Relaxed structures: CaCO3

Biaxial strain was applied to CaCO3 in the (010) plane. Positive strain is tensile. The atoms and the rest of the lattice relaxed, so that the only stress is the imposed one.

CaCO3 (Pnma), unstable to distortion according to a learned potential, relaxed in PBE (VASP):
{"group": "Pnma", "cell": {"a": 6.668, "b": 8.522, "c": 4.543}, "sites": [["C", "4c", 0.1349, 0.25, 0.4775], ["Ca", "4a", 0, 0, 0], ["O", "4c", 0.0436, 0.25, 0.2267], ["O", "8d", 0.1812, 0.117, 0.6017]]}

CaCO3 (Pnma), -1% biaxial strain in the (010) plane, relaxed in PBE (VASP):
{"group": "Pnma", "cell": {"a": 6.601, "b": 8.582, "c": 4.497}, "sites": [["C", "4c", 0.1338, 0.25, 0.4763], ["Ca", "4a", 0, 0, 0], ["O", "4c", 0.0413, 0.25, 0.2236], ["O", "8d", 0.1807, 0.1179, 0.6013]]}

CaCO3 (Pnma), +1% biaxial strain in the (010) plane, relaxed in PBE (VASP):
{"group": "Pnma", "cell": {"a": 6.735, "b": 8.461, "c": 4.588}, "sites": [["C", "4c", 0.1361, 0.25, 0.4786], ["Ca", "4a", 0, 0, 0], ["O", "4c", 0.0461, 0.25, 0.2294], ["O", "8d", 0.1818, 0.1161, 0.602]]}

CaCO3 (Pnma), +2% biaxial strain in the (010) plane, relaxed in PBE (VASP):
{"group": "Pnma", "cell": {"a": 6.801, "b": 8.402, "c": 4.634}, "sites": [["C", "4c", 0.1372, 0.25, 0.4796], ["Ca", "4a", 0, 0, 0], ["O", "4c", 0.0486, 0.25, 0.232], ["O", "8d", 0.1823, 0.1153, 0.6022]]}

CaCO3 (Pnma), +2% biaxial strain in the (010) plane, other dimensions held, relaxed in PBE (VASP):
{"group": "Pnma", "cell": {"a": 6.801, "b": 8.522, "c": 4.634}, "sites": [["C", "4c", 0.1378, 0.25, 0.4776], ["Ca", "4a", 0, 0, 0], ["O", "4c", 0.0504, 0.25, 0.2291], ["O", "8d", 0.1824, 0.1169, 0.6006]]}
